Relaxed structures: Ir

One point defect at a time was put into pure Ir: Ir interstitial; O interstitial. The perfect cell has 27 atoms. Its lattice was held, and the atoms relaxed.

A neutral O interstitial in Ir (Fm-3m), 27-atom cell, relaxed in PBEsol:
{"group": "Fm-3m", "cell": {"a": 11.494}, "sites": [["Ir", "4a", 0, 0, 0], ["Ir", "24e", 0, 0, 0.3179], ["Ir", "32f", 0.1656, 0.1656, 0.3344], ["Ir", "48h", 0, 0.1664, 0.1664], ["O", "4b", 0, 0, 0.5]]}
